Computed properties of CdSiMoO6 (P312)

CdSiMoO6 was modelled from CdSnMoO6 (P312; itself made from PbAs2O6 by substitution) by replacing Sn by Si.

How was it computed?
Structure relaxed by r2SCAN in the program VASP. Also run on that structure: the hybrid PBE0@PBE (GPAW). Relaxed separately: PBE (ABINIT) and LDA+U (VASP; U = 4.38 eV on Mo d).

Computing times, on virtual CPUs of a shared server
Method | k-points | One run
r2SCAN (VASP) | 6×6×5 | not given
r2SCAN (GPAW) | 6×6×5 | 5.4 min on 8 CPUs
PBE (ABINIT) | 6×6×5 | not given
LDA+U (VASP) | 6×6×5 | not given
LAK (VASP) | 6×6×5 | not given
PBE0@PBE (GPAW) | 3×3×3 | 1.8 min on 2 CPUs
One run is the wall time to compute the 9-atom cell from scratch, at fixed geometry with those k-points, plus any analysis of its bands, orbitals and charges, which differs between methods.

Where are the atoms?
data_CdSiMoO6
_symmetry_space_group_name_H-M 'P312'
_symmetry_Int_Tables_number 149
_cell_length_a 4.936
_cell_length_b 4.936
_cell_length_c 4.81
_cell_angle_alpha 90
_cell_angle_beta 90
_cell_angle_gamma 120
loop_
_atom_site_label
_atom_site_fract_x
_atom_site_fract_y
_atom_site_fract_z
O1 0.281 0.3138 0.2905
Mo1 0.3333 0.6667 0.5
Cd1 0.6667 0.3333 0
Si1 0 0 0.5

Cd has 6 O at 2.32 Å; Si has 6 O at 1.79 Å; Mo has 6 O at 1.91 Å.

What does the calculation predict?
Property | r2SCAN | PBE0@PBE | PBE | LDA+U
Band gap (eV) | 2.13 | 4.31 | 1.86 | 2.05
Formation energy (eV/atom) | −2.174 | n/a | −1.922 | n/a
Volume per atom (Å³) | 11.28 | n/a | 11.61 | 10.92
Harmonic-mean electron mass (m_e) | 1.221 | n/a | n/a | 1.163

In r2SCAN the gap is indirect; the valence edge is mainly O p; the conduction edge is mainly Mo d.

What is known of its stability?
At 0 K, local-orbital vdW-DF-C09 in the program SIESTA finds it unstable, with imaginary vibration at the zone centre (down to 51i cm⁻¹).